Relaxed structures: La2NiO4

The amount of Eu in La2NiO4 was varied, by putting it in place of one La atom in cells of 28 and 14 atoms. In each cell the atoms and the lattice relaxed.

Eu substituting for La in La2NiO4 (Cmce), 12.5% Eu, spin-polarized, relaxed in PBEsol:
28
Lattice="-2.6651 -6.3032 -0.0004 -5.3293 -0.0008 -5.3376 5.3292 0 -5.3376" pbc="T T T"
O -1.332 -6.299 -9.34
O -2.665 -2.237 -8.075
Ni 0 -6.286 -8.005
La -2.666 -4.58 -7.996
O -0.002 -4.078 -8.002
La 0 -1.74 -8.015
O -3.995 -0.063 -6.673
O -1.333 -0.054 -6.673
O 1.329 -0.015 -6.677
Eu 0.006 -4.586 -5.362
O -2.723 -4.078 -5.403
O 2.722 -4.069 -5.402
Ni -2.664 -6.293 -5.339
Ni 2.663 -6.302 -5.338
La -5.335 -4.565 -5.344
O -5.341 -2.217 -5.266
O 0.008 -2.223 -5.27
La -2.654 -1.742 -5.322
La 2.657 -1.709 -5.325
O -3.997 -6.292 -4.002
O 1.332 -6.251 -4.002
O -1.333 -6.246 -4.003
Ni -0.001 -6.284 -2.671
O -2.666 -2.238 -2.719
La 0.001 -1.74 -2.7
La -2.663 -4.58 -2.643
O -0.002 -4.073 -2.555
O -1.328 -0.022 -1.339

Eu substituting for La in La2NiO4 (Cmce), 12.5% Eu, spin-polarized, relaxed in r2SCAN (doubtful):
28
Lattice="-2.7153 -6.2541 -0.0019 -5.4302 -0.0017 -5.5312 5.4298 -0.0012 -5.5308" pbc="T T T"
O -1.359 -6.144 -9.679
O -2.719 -2.212 -8.537
Ni 0 -6.229 -8.293
La 0 -1.731 -8.348
La -2.722 -4.543 -8.244
O -0.001 -4.059 -8.118
O -4.072 -0.168 -6.914
O -1.359 -0.163 -6.915
O 1.351 -0.133 -6.921
O -2.773 -4.049 -5.774
O 2.771 -4.045 -5.766
Eu 0.006 -4.555 -5.61
La -5.437 -4.526 -5.568
Ni -2.714 -6.24 -5.534
Ni 2.712 -6.245 -5.533
La -2.703 -1.728 -5.473
La 2.702 -1.697 -5.478
O -5.441 -2.2 -5.282
O 0.012 -2.205 -5.289
O -1.357 -6.087 -4.15
O -4.072 -6.136 -4.149
O 1.356 -6.093 -4.15
O -2.712 -2.219 -2.989
Ni -0.001 -6.234 -2.767
La 0.001 -1.73 -2.843
La -2.712 -4.546 -2.699
O 0.003 -4.051 -2.485
O -1.351 -0.138 -1.389

Eu substituting for La in La2NiO4 (Cmce), 12.5% Eu, spin-polarized, relaxed in HSE06 (doubtful):
28
Lattice="-2.7233 -6.1501 -0.0051 -5.4534 -0.0014 -5.6475 5.4522 -0.0067 -5.6464" pbc="T T T"
O -1.381 -5.938 -9.865
O -2.709 -2.187 -8.831
Ni 0.002 -6.152 -8.47
La 0.025 -1.709 -8.526
La -2.748 -4.47 -8.412
O 0.043 -3.982 -8.07
O -4.081 -0.253 -7.056
O -1.344 -0.228 -7.082
O 1.381 -0.189 -7.035
O -2.722 -3.966 -6.006
O 2.777 -3.97 -6.013
Eu -0.012 -4.496 -5.775
Ni -2.723 -6.078 -5.668
La -5.479 -4.464 -5.727
Ni 2.724 -6.152 -5.649
La -2.712 -1.693 -5.568
La 2.726 -1.686 -5.567
O 0.016 -2.319 -5.294
O -5.478 -2.192 -5.251
O -4.094 -5.99 -4.258
O -1.356 -5.906 -4.26
O 1.313 -5.832 -4.3
O -2.762 -2.197 -3.166
La 0 -1.691 -2.931
Ni 0.005 -6.14 -2.841
La -2.725 -4.475 -2.732
O -0.011 -3.951 -2.423
O -1.358 -0.216 -1.418

Eu substituting for La in La2NiO4 (Cmce), 25% Eu, spin-polarized, relaxed in PBEsol:
14
Lattice="5.3331 0 0 0 0.0008 5.3327 2.6666 -6.2433 -0.001" pbc="T T T"
Ni 2.667 -6.225 -0.002
O 5.333 -2.174 0.04
La 2.667 -1.71 0.005
O 4.001 -6.23 1.332
O 6.665 -6.23 1.332
O 2.667 -2.192 2.64
Ni 5.333 -6.208 2.665
La 2.667 -4.536 2.674
O 5.333 -4.066 2.699
La 5.333 -1.736 2.653
O 1.331 -0.023 3.996
O 4.002 -0.023 3.996
Eu 5.333 -4.525 5.322
O 2.667 -4.062 5.302
